Computed properties of CaHfV2O8 (I-4m2)

This crystal was derived from CaZrV2O8 (I-4m2) by replacing Zr by Hf.

How was it computed?
Structure relaxed by r2SCAN in our DFT code. Also run on that structure: the hybrid HSE06 (VASP).

Computing times, on virtual CPUs of a shared AMD EPYC server
Method | k-points | One run
r2SCAN (our DFT code) | 5×5×5 | 42 s on 1 CPU
r2SCAN+D3(BJ) (our DFT code) | 5×5×5 | 32 s on 1 CPU
MGGAC (VASP) | 5×5×5 | not given
HSE06 (VASP) | 3×3×3 | not given
DD-r2SCANH+SOC (our DFT code) | 3×3×3 | 5.9 min on 4 CPUs
One run is the wall time to compute the 12-atom cell from scratch, at fixed geometry with those k-points, plus any analysis of its bands, orbitals and charges, which differs between methods. One run of DD-r2SCANH+SOC (our DFT code) leaves out the run for its permittivity.

For the thermal conductivity, force constants were fitted to randomly displaced supercells, with k-meshes of their own, for the phonons' Boltzmann equation with three-phonon, four-phonon and isotope scattering. The crystal is perfect, ordered and at its 0 K volume, and conduction and scattering by electrons are left out. With r2SCAN or PBEsol, half of about 90 measured crystals came within a fifth and nine in ten within a factor of 2, not counting the softest and most anharmonic, for which no value is given. Heat that tunnels between modes is added, by Wigner's formula. Where vibrations are sensitive to thermal motion, as here, PBEsol has typically come out a sixth too low. A learned potential lacks long-range dipole forces, and is typically 10 to 25% from DFT.

What does the calculation predict?
Property | r2SCAN | HSE06
Band gap (eV) | 2.98 | 4.07
Formation energy (eV/atom) | −3.069 | n/a
Volume per atom (Å³) | 12.46 | n/a
Mean lattice thermal conductivity at 300 K (W/(m K)) | 4.82 | n/a

In r2SCAN the gap is direct; the valence edge is mainly O p; the conduction edge is mainly V d.

What is known of its stability?
At 0 K, r2SCAN finds no imaginary vibration at the zone centre.

Where are the atoms?
{"space_group": "I-4m2 (No. 119)", "abc_angstrom": [6.985, 6.985, 6.128], "angles": [90, 90, 90], "sites": [["O", "8i", 0.1978, 0, 0.3354], ["O", "8i", 0, 0.3219, 0.06], ["Ca", "2a", 0, 0, 0], ["V", "2b", 0, 0, 0.5], ["V", "2c", 0, 0.5, 0.25], ["Hf", "2d", 0.5, 0, 0.25]]}